Relaxed structures: PbBi2Te4

One point defect at a time was put into PbBi2Te4: Pb-on-Te antisite (3-fold site); Pb vacancy; H interstitial. The perfect cell has 28 atoms. Its lattice was held, and the atoms relaxed.

PbBi2Te4 (R-3m), relaxed in rVV10:
{"group": "R-3m", "cell": {"a": 4.535, "c": 42.54}, "sites": [["Bi", "6c", 0, 0, 0.4279], ["Pb", "3a", 0, 0, 0], ["Te", "6c", 0, 0, 0.1347], ["Te", "6c", 0, 0, 0.2869]]}

A neutral Pb-on-Te antisite (3-fold site) in PbBi2Te4 (R-3m), 28-atom cell, relaxed in rVV10:
{"group": "R3m", "cell": {"a": 9.07, "c": 42.54}, "sites": [["Bi", "3a", 0, 0, 0.0714], ["Bi", "3a", 0, 0, 0.9268], ["Bi", "9b", 0.0004, 0.5002, 0.0721], ["Bi", "9b", 0.167, 0.3341, 0.2638], ["Pb", "3a", 0, 0, 0.4996], ["Pb", "3a", 0, 0, 0.6413], ["Pb", "9b", 0.0006, 0.5003, 0.5012], ["Te", "3a", 0, 0, 0.2108], ["Te", "3a", 0, 0, 0.3647], ["Te", "3a", 0, 0, 0.7855], ["Te", "9b", 0.0021, 0.5011, 0.2123], ["Te", "9b", 0.0029, 0.5014, 0.7856], ["Te", "9b", 0.0055, 0.5028, 0.364], ["Te", "9b", 0.1667, 0.3334, 0.9678]]}

A neutral Pb vacancy in PbBi2Te4 (R-3m), 28-atom cell, relaxed in rVV10:
{"group": "R-3m", "cell": {"a": 9.07, "c": 42.54}, "sites": [["Bi", "6c", 0, 0, 0.4211], ["Bi", "18h", 0, 0.5, 0.5712], ["Pb", "9e", 0, 0.5, 0], ["Te", "6c", 0, 0, 0.1362], ["Te", "6c", 0, 0, 0.2867], ["Te", "18h", 0.0043, 0.5021, 0.1344], ["Te", "18h", 0.0054, 0.5027, 0.7121]]}

A neutral H interstitial in PbBi2Te4 (R-3m), 28-atom cell, relaxed in rVV10:
29
Lattice="-9.0698 0 0 -4.5349 7.8546 0 -4.5349 2.6182 -14.1799" pbc="T T T"
Pb -15.789 6.55 -14.162
Pb -11.293 6.55 -14.162
Pb -13.541 10.449 -14.126
Te -11.27 3.947 -12.189
Te -6.742 3.947 -12.189
Te -13.541 7.857 -12.182
Te -9.006 7.915 -12.208
Bi -9.006 5.395 -10.238
Bi -13.541 5.256 -10.137
Bi -15.82 9.195 -10.146
Bi -11.262 9.195 -10.146
Te -9.006 2.678 -8.459
Te -11.266 6.568 -8.451
Te -6.746 6.568 -8.451
Te -4.471 2.633 -8.43
H -9.006 1.318 -7.08
Te -11.28 3.914 -5.69
Te -6.732 3.914 -5.69
Te -13.541 7.797 -5.681
Te -9.006 7.849 -5.713
Bi -6.728 1.285 -3.998
Bi -2.214 1.285 -3.998
Bi -9.006 5.226 -4.003
Bi -4.471 5.089 -3.902
Te -9.006 2.624 -1.96
Te -11.276 6.535 -1.951
Te -6.736 6.535 -1.951
Te -4.471 2.568 -1.936
Pb -9.006 0.035 -0.013
